SrPdFeP2 (F222)

This crystal was built from SrPdFeAs2 (I-4m2) by replacing As by P.

GPAW relaxed the cell in PBEsol, with GPAW's PBE PAW data sets, plane waves to 550 eV, Gaussian smearing of 0.1 eV. That geometry also served for r2SCAN (VASP). A copy was also relaxed with the machine-learned potential PET-OMat-S.

Computing times, on virtual CPUs of a shared Intel Xeon server
Method | k-points | One run
PBEsol (GPAW) | 6×5×6 | 3.8 min on 8 CPUs
r2SCAN (VASP) | 6×5×6 | not given
PET-OMat-S | n/a | under 1 s on 1 CPU
PBEsol+DMFT (w2dynamics) | 10×10×10 | not given
One run is the wall time to compute the 10-atom cell from scratch, at fixed geometry with those k-points, plus any analysis of its bands, orbitals and charges, which differs between methods. DMFT's k-points and times are for primitive cells, which can have fewer atoms, and one run covers its bands and all the iterations of its loop.

To within 0.02 Å, the relaxed crystal has the higher symmetry I-4m2. In a test of crystals so near a higher symmetry, about one in twenty had stopped over 1 meV per atom short of its minimum. The formation energy's elemental references include orthorhombic P. The density of states is a broadened average over interpolated bands, and can be 20% or more from the value at the Fermi level itself. Bulk SrPdFeP2 was computed with one antiparallel order, which can lower its symmetry. At its relaxed geometry under PBEsol, the parallel order ends about 95 meV per magnetic atom higher, and no other order was tried.

The crystal is orthorhombic (F222). Its 10-atom cell in extended XYZ format, in Å:
10
Lattice="0 3.967 -3.9695 0 3.9724 3.97 5.6142 1.9835 -1.9847" pbc="T T T"
Fe 2.807 1.985 0
Fe 2.807 5.955 0
P 4.027 3.967 -3.969
P 1.588 1.983 -1.985
P 4.027 3.97 0
P 1.588 5.953 -1.984
Sr 0 0 0
Sr 0 3.97 0
Pd 2.807 3.971 1.985
Pd 2.807 3.968 -1.985

At 0 K, PET-OMat-S finds no imaginary vibration in a supercell of 80 atoms.

Formation energy (eV/atom): PBEsol gives −0.777, PET-OMat-S gives −0.720
Volume per atom (Å³): PBEsol gives 17.69, PET-OMat-S gives 18.30
Bulk modulus (GPa): PET-OMat-S gives 58
Density of states within 0.4 eV of E_F (states/eV per atom): PBEsol gives 0.56, r2SCAN gives 0.45

It has no band gap in PBEsol. Dynamical mean-field theory (PBEsol+DMFT in w2dynamics; U = 6.6 eV and J = 0.82 eV on Fe d; U = 5.1 eV and J = 0.7 eV on Pd d; a static U of 2 eV on P p) describes the paramagnet at 600 K. Such results depend on U and J, and some true Mott insulators stay metals. The paramagnet is a metal whose quasiparticles are damped, so its mass enhancement is rough. It has a mass enhancement of 2.8 and unscreened d moments of up to 1.3 μB.